Crystal record: TaNbCN (P4/mmm)

The starting structure is that of NbN (Fm-3m), with 1/2 of the Nb replaced by Ta and 1/2 of the N replaced by C in one ordered arrangement.

PBEsol: plane-wave DFT (Quantum ESPRESSO), gave the structure
PET-OMat-S: machine-learned potential, relaxed for itself

Computing times, on virtual CPUs of a shared server
Method | k-points | One run
PBEsol (Quantum ESPRESSO) | 11×11×8 | 3.4 min on 1 CPU
rSCAN (VASP) | 11×11×8 | not given
PET-OMat-S | n/a | under 1 s on 1 CPU
One run is the wall time to compute the 4-atom cell from scratch, at fixed geometry with those k-points, plus any analysis of its bands, orbitals and charges, which differs between methods.

A machine-learned potential finds that this structure, once disturbed, distorts and gains at least 16 meV per atom. The density of states is a broadened average over interpolated bands, and can be 20% or more from the value at the Fermi level itself. The formation energy's elemental references include diamond-cubic C. The Fermi velocity is from interpolated bands, which at times puts it 10 to 20% too low.

data_TaNbCN
_symmetry_space_group_name_H-M 'P4/mmm'
_symmetry_Int_Tables_number 123
_cell_length_a 3.115
_cell_length_b 3.115
_cell_length_c 4.418
_cell_angle_alpha 90
_cell_angle_beta 90
_cell_angle_gamma 90
loop_
_atom_site_label
_atom_site_fract_x
_atom_site_fract_y
_atom_site_fract_z
C1 0 0 0
N1 0.5 0.5 0.5
Nb1 0 0 0.5
Ta1 0.5 0.5 0

At 0 K, PET-OMat-S finds a vibration that is very soft or unstable.

Formation energy (eV/atom): PBEsol gives −0.932, PET-OMat-S gives −0.771
Volume per atom (Å³): PBEsol gives 10.72, PET-OMat-S gives 11.13
Bulk modulus (GPa): PET-OMat-S gives 305
Density of states at E_F (states/eV per atom): PBEsol gives 0.40
Mean Fermi velocity (10⁵ m/s): PBEsol gives 8.6

It has no band gap in PBEsol, and the states at the Fermi level are mainly Nb d and Ta d.